Relaxed structures: W4SSe7

In W4SSe7, one Se atom in 14 (site 2 of 7) was replaced by P or I. All runs used one cell of 24 atoms, in which the atoms and the lattice relaxed.

W4SSe7 (Pm), relaxed in r2SCAN+D3(BJ):
{"group": "Pm", "cell": {"a": 5.68, "b": 3.28, "c": 13.015, "beta": 90.01}, "sites": [["S", "1a", 0.167, 0, 0.3692], ["Se", "1a", 0.1673, 0, 0.1231], ["Se", "1a", 0.833, 0, 0.8773], ["Se", "1a", 0.8337, 0, 0.6208], ["Se", "1b", 0.3325, 0.5, 0.6206], ["Se", "1b", 0.3334, 0.5, 0.8774], ["Se", "1b", 0.6663, 0.5, 0.1258], ["Se", "1b", 0.6667, 0.5, 0.3814], ["W", "1a", 0.1667, 0, 0.7492], ["W", "1a", 0.837, 0, 0.2532], ["W", "1b", 0.33, 0.5, 0.2531], ["W", "1b", 0.6664, 0.5, 0.7489]]}

W4SSe7 (Pm), relaxed in rVV10:
{"group": "Pm", "cell": {"a": 5.772, "b": 3.334, "c": 13.117, "beta": 90.01}, "sites": [["S", "1a", 0.167, 0, 0.3702], ["Se", "1a", 0.1673, 0, 0.1216], ["Se", "1a", 0.833, 0, 0.8788], ["Se", "1a", 0.8338, 0, 0.6192], ["Se", "1b", 0.3325, 0.5, 0.6189], ["Se", "1b", 0.3335, 0.5, 0.8789], ["Se", "1b", 0.6662, 0.5, 0.1246], ["Se", "1b", 0.6666, 0.5, 0.3831], ["W", "1a", 0.1668, 0, 0.7491], ["W", "1a", 0.8372, 0, 0.2534], ["W", "1b", 0.3297, 0.5, 0.2534], ["W", "1b", 0.6664, 0.5, 0.7488]]}

P substituting for Se (site 2 of 7) in W4SSe7 (Pm), 1 in 14, relaxed in r2SCAN+D3(BJ):
24
Lattice="-5.688 -0.0156 -3.2851 5.688 0.0156 -3.2851 -0.0337 -12.8342 -3.2851" pbc="T T T"
Se -1.936 -11.216 -8.213
Se -4.777 -11.259 -6.569
Se 0.911 -11.243 -6.572
W -0.97 -9.55 -6.573
S 0.905 -8.043 -6.565
Se -0.928 -4.926 -6.575
W 0.975 -3.27 -6.541
Se -1.935 -11.211 -4.928
W -3.857 -9.561 -4.928
W 1.832 -9.551 -4.928
Se -1.943 -7.897 -4.928
Se 3.73 -7.874 -4.928
Se -3.789 -4.937 -4.928
P 1.911 -4.773 -4.928
W -1.888 -3.281 -4.928
W 3.77 -3.263 -4.928
Se 1.903 -1.555 -4.928
W -0.97 -9.55 -3.282
S 0.905 -8.043 -3.29
Se -0.928 -4.926 -3.28
W 0.975 -3.27 -3.314
Se -0.948 -1.611 -3.294
Se 4.74 -1.596 -3.276
Se 1.91 -1.603 -1.643

P substituting for Se (site 2 of 7) in W4SSe7 (Pm), 1 in 14, relaxed in rVV10:
24
Lattice="-5.7799 -0.0196 -3.3384 5.7799 0.0196 -3.3384 -0.0427 -12.9706 -3.3384" pbc="T T T"
Se -1.976 -11.356 -8.346
Se -4.862 -11.403 -6.675
Se 0.918 -11.384 -6.678
W -0.994 -9.657 -6.68
S 0.91 -8.127 -6.672
Se -0.941 -4.989 -6.682
W 0.993 -3.299 -6.645
Se -1.975 -11.35 -5.008
W -3.93 -9.669 -5.008
W 1.851 -9.656 -5.008
Se -1.985 -7.973 -5.008
Se 3.779 -7.944 -5.008
Se -3.849 -5.002 -5.008
P 1.944 -4.821 -5.008
W -1.918 -3.311 -5.008
W 3.83 -3.29 -5.008
Se 1.934 -1.546 -5.008
W 0.993 -3.299 -3.37
W -0.994 -9.657 -3.335
S 0.91 -8.127 -3.343
Se -0.941 -4.989 -3.333
Se -0.963 -1.609 -3.347
Se 4.817 -1.589 -3.33
Se 1.94 -1.599 -1.669

I substituting for Se (site 2 of 7) in W4SSe7 (Pm), 1 in 14, relaxed in r2SCAN+D3(BJ):
24
Lattice="-5.691 0.0245 -3.2872 5.691 -0.0245 -3.2872 0.0567 -13.1318 -3.2872" pbc="T T T"
Se -1.836 -11.474 -8.218
Se -4.675 -11.501 -6.575
Se 1.016 -11.526 -6.574
W -0.858 -9.825 -6.57
S 1.025 -8.325 -6.577
Se -0.969 -4.917 -6.573
W 0.921 -3.243 -6.605
Se -1.837 -11.481 -4.931
W -3.742 -9.813 -4.931
W 1.947 -9.834 -4.931
Se 3.879 -8.18 -4.931
Se -1.822 -8.146 -4.931
I 1.867 -5.262 -4.931
Se -3.812 -4.91 -4.931
W 3.809 -3.258 -4.931
W -1.912 -3.242 -4.931
Se 1.888 -1.619 -4.931
W -0.858 -9.825 -3.292
S 1.025 -8.325 -3.284
Se -0.969 -4.917 -3.288
W 0.921 -3.243 -3.257
Se -0.954 -1.561 -3.282
Se 4.737 -1.586 -3.293
Se 1.887 -1.571 -1.644

I substituting for Se (site 2 of 7) in W4SSe7 (Pm), 1 in 14, relaxed in rVV10:
24
Lattice="-5.7814 0.0301 -3.3395 5.7814 -0.0301 -3.3395 0.0699 -13.2632 -3.3395" pbc="T T T"
Se -1.852 -11.603 -8.349
Se 1.045 -11.661 -6.678
Se -4.736 -11.631 -6.68
W -0.857 -9.923 -6.673
S 1.057 -8.403 -6.682
Se -0.988 -4.978 -6.679
W 0.938 -3.274 -6.704
Se -1.854 -11.612 -5.009
W -3.787 -9.908 -5.009
W 1.992 -9.934 -5.009
Se -1.835 -8.207 -5.009
Se 3.958 -8.249 -5.009
I 1.889 -5.345 -5.009
Se -3.876 -4.971 -5.009
W -1.944 -3.269 -5.009
W 3.859 -3.29 -5.009
Se 1.917 -1.61 -5.009
W -0.857 -9.923 -3.346
S 1.057 -8.403 -3.336
Se -0.988 -4.978 -3.339
W 0.938 -3.274 -3.315
Se -0.968 -1.557 -3.333
Se 4.814 -1.587 -3.346
Se 1.916 -1.57 -1.67
